Crystal record: Ga2TeSe (P3m1)

The starting structure is that of GaSe (P-6m2), with half of the Se replaced by Te in one ordered arrangement.

We optimised the atoms and lattice with plane-wave PBE+D3(BJ) in VASP, keeping the symmetry. We then ran the hybrid HSE06@PBE (GPAW) and r2SCAN (GPAW) on the result. For comparison we relaxed it with the machine-learned potential PET-OMat-S+D3(BJ).

Computing times, on virtual CPUs of a shared server
Method | k-points | One run
PBE+D3(BJ) (VASP) | 8×8×2 | not given
r2SCAN (GPAW) | 8×8×2 | 88 s on 2 CPUs
HSE06@PBE (GPAW) | 4×4×1 | 24 s on 2 CPUs
PET-OMat-S+D3(BJ) | n/a | under 1 s on 1 CPU
One run is the wall time to compute the 8-atom cell from scratch, at fixed geometry with those k-points, plus any analysis of its bands, orbitals and charges, which differs between methods.

Spin-orbit coupling is left out of the properties listed below, though the crystal holds Te.

Trigonal, P3m1 (No. 156), with a = 3.935 Å, c = 16.146 Å
Ga 1b (1/3, 2/3, 0.0639), 1b (1/3, 2/3, 0.9127), 1a (0, 0, 0.4361), 1a (0, 0, 0.5873)
Se 1a (0, 0, 0.8445), 1c (2/3, 1/3, 0.6556)
Te 1a (0, 0, 0.1472), 1c (2/3, 1/3, 0.3526)

Band gap (eV): PBE+D3(BJ) gives 0.32, HSE06@PBE gives 0.94, r2SCAN gives 0.75
Formation energy (eV/atom): PBE+D3(BJ) gives −0.406, PET-OMat-S+D3(BJ) gives −0.408
Volume per atom (Å³): PBE+D3(BJ) gives 27.06, PET-OMat-S+D3(BJ) gives 27.10
Bulk modulus (GPa): PET-OMat-S+D3(BJ) gives 28
Harmonic-mean electron mass (m_e): PBE+D3(BJ) gives 0.076, r2SCAN gives 0.118
Harmonic-mean hole mass (m_e): PBE+D3(BJ) gives 0.12, r2SCAN gives 0.20

In PBE+D3(BJ) the gap is direct; the valence edge is mainly Se p and Te p.

At 0 K, PET-OMat-S+D3(BJ) finds no imaginary vibration in a supercell of 32 atoms.